Relaxed structures: GaAl7As4Sb4

The amount of Cd in GaAl7As4Sb4 was varied, by putting it in place of one Al atom (site 3 of 7) in cells of 32 and 16 atoms. In each cell the atoms and the lattice relaxed.

Cd substituting for Al (site 3 of 7) in GaAl7As4Sb4 (Cm), 7.14% Cd, relaxed in r2SCAN (VASP):
32
Lattice="-1.863 -4.1383 7.0531 1.8636 -4.1385 -7.0531 12.5104 2.0683 7.0518" pbc="T T T"
Al 4.685 -4.142 -3.864
Sb 3.061 -4.15 -1.725
Al 7.447 -4.134 -0.719
Al 3.661 -6.21 -0.193
Al 3.607 -2.069 -0.209
Sb 6.205 -2.067 0.373
Al -0.124 -2.072 1.122
Cd -0.04 -6.202 1.17
Al 10.283 -2.082 1.312
As 2.443 -6.206 1.915
As 2.267 -2.073 1.865
Sb 12.813 -2.128 2.126
Al 6.297 -6.213 3.031
Al 6.333 -2.065 3.035
Al 2.835 -4.137 3.195
Sb 8.926 -2.057 3.609
As 5.236 -4.124 3.9
As 5.218 -0.016 3.891
Ga 12.979 -2.102 4.758
Al 9.535 -4.143 5.102
Al 9.552 0.003 5.14
Sb 1.2 -4.129 5.325
As 11.922 -4.14 5.66
As 11.979 0 5.719
Al 5.608 -4.143 6.348
As 7.997 -4.143 7.048
As 7.965 0.003 7.036
Sb 4.384 -2.072 7.422
Al 8.402 -2.057 8.366
Sb 10.935 -2.011 9.179
Sb 7.036 -2.082 10.662
Ga 11.117 -2.037 11.809

Cd substituting for Al (site 3 of 7) in GaAl7As4Sb4 (Cm), 7.14% Cd, relaxed in PBEsol (VASP):
32
Lattice="-1.8609 -4.1298 7.045 1.8616 -4.13 -7.0449 12.4816 2.0638 7.0396" pbc="T T T"
Al 4.667 -4.135 -3.858
Sb 3.046 -4.142 -1.728
Al 7.43 -4.123 -0.724
Al 3.655 -6.197 -0.198
Al 3.599 -2.065 -0.213
Sb 6.192 -2.062 0.373
Al -0.125 -2.069 1.127
Cd -0.041 -6.187 1.182
Al 10.26 -2.078 1.307
As 2.43 -6.192 1.909
As 2.263 -2.069 1.863
Sb 12.788 -2.114 2.118
Al 6.279 -6.201 3.026
Al 6.324 -2.061 3.03
Al 2.823 -4.126 3.193
Sb 8.914 -2.052 3.603
As 5.221 -4.114 3.891
As 5.2 -0.017 3.88
Ga 12.944 -2.102 4.744
Al 9.522 -4.136 5.093
Al 9.542 0.004 5.133
Sb 1.188 -4.12 5.313
As 11.906 -4.133 5.674
As 11.965 0 5.708
Al 5.596 -4.136 6.336
As 7.981 -4.135 7.032
As 7.947 0.003 7.021
Sb 4.376 -2.068 7.414
Al 8.375 -2.053 8.353
Sb 10.907 -2.016 9.162
Sb 7.018 -2.08 10.647
Ga 11.085 -2.031 11.788

Cd substituting for Al (site 3 of 7) in GaAl7As4Sb4 (Cm), 14.3% Cd, relaxed in r2SCAN (VASP):
16
Lattice="0 4.1311 0 -1.8516 0 7.0493 12.6651 -2.0656 7.1093" pbc="T T T"
Cd -0.004 2.066 1.151
As 2.47 2.066 1.948
Al 2.909 0 3.239
As 5.305 0 3.939
Sb 1.219 0 5.344
Al 5.698 0 6.374
Al 1.833 2.066 6.88
As 8.088 0 7.068
Sb 4.437 2.066 7.439
Al 8.499 2.066 8.403
Sb 11.017 2.066 9.239
Al 4.522 2.066 10.107
Sb 7.12 2.066 10.684
Ga 11.278 2.066 11.865
Al 7.791 0 12.179
As 10.202 0 12.729

Cd substituting for Al (site 3 of 7) in GaAl7As4Sb4 (Cm), 14.3% Cd, relaxed in PBEsol (VASP):
16
Lattice="0 4.1179 0 -1.8483 0 7.038 12.6356 -2.059 7.0963" pbc="T T T"
Cd -0.013 2.059 1.162
As 2.45 2.059 1.94
Al 2.893 0 3.234
As 5.286 0 3.929
Sb 1.204 0 5.326
Al 5.69 0 6.358
Al 1.827 2.059 6.865
As 8.074 0 7.051
Sb 4.425 2.059 7.427
Al 8.481 2.059 8.39
Sb 10.998 2.059 9.216
Al 4.513 2.059 10.089
Sb 7.106 2.059 10.667
Ga 11.243 2.059 11.836
Al 7.789 0 12.162
As 10.194 0 12.73
